Relaxed structures: PtSSe

In PtSSe, every Pt atom was replaced by Sn or Hf. Each began in the structure of PtSSe, and the atoms and the lattice relaxed within its symmetry.

SnSSe (P3m1), relaxed in PBE+D3(BJ) (GPAW):
{"group": "P3m1", "cell": {"a": 3.749, "c": 23.582}, "sites": [["S", "1a", 0, 0, 0.1869], ["S", "1a", 0, 0, 0.4378], ["S", "1a", 0, 0, 0.9368], ["S", "1c", "2/3", "1/3", 0.5607], ["Se", "1a", 0, 0, 0.6803], ["Se", "1c", "2/3", "1/3", 0.0669], ["Se", "1c", "2/3", "1/3", 0.317], ["Se", "1c", "2/3", "1/3", 0.8175], ["Sn", "1b", "1/3", "2/3", 0.2488], ["Sn", "1b", "1/3", "2/3", 0.4994], ["Sn", "1b", "1/3", "2/3", 0.749], ["Sn", "1b", "1/3", "2/3", 0.9987]]}

HfSSe (P3m1), relaxed in PBE+D3(BJ) (GPAW):
{"group": "P3m1", "cell": {"a": 3.662, "c": 23.72}, "sites": [["Hf", "1b", "1/3", "2/3", 0.2478], ["Hf", "1b", "1/3", "2/3", 0.4991], ["Hf", "1b", "1/3", "2/3", 0.749], ["Hf", "1b", "1/3", "2/3", 0.9978], ["S", "1a", 0, 0, 0.1884], ["S", "1a", 0, 0, 0.4386], ["S", "1a", 0, 0, 0.9384], ["S", "1c", "2/3", "1/3", 0.5595], ["Se", "1a", 0, 0, 0.6811], ["Se", "1c", "2/3", "1/3", 0.0667], ["Se", "1c", "2/3", "1/3", 0.3167], ["Se", "1c", "2/3", "1/3", 0.817]]}

SnSSe (P3m1), held on the lattice of PtSSe, relaxed in PBE+D3(BJ) (GPAW):
{"group": "P3m1", "cell": {"a": 3.679, "c": 18.809}, "sites": [["S", "1a", 0, 0, 0.1753], ["S", "1a", 0, 0, 0.4262], ["S", "1a", 0, 0, 0.9253], ["S", "1c", "2/3", "1/3", 0.5716], ["Se", "1a", 0, 0, 0.6675], ["Se", "1c", "2/3", "1/3", 0.0795], ["Se", "1c", "2/3", "1/3", 0.3294], ["Se", "1c", "2/3", "1/3", 0.8302], ["Sn", "1b", "1/3", "2/3", 0.2487], ["Sn", "1b", "1/3", "2/3", 0.4988], ["Sn", "1b", "1/3", "2/3", 0.7488], ["Sn", "1b", "1/3", "2/3", 0.9987]]}
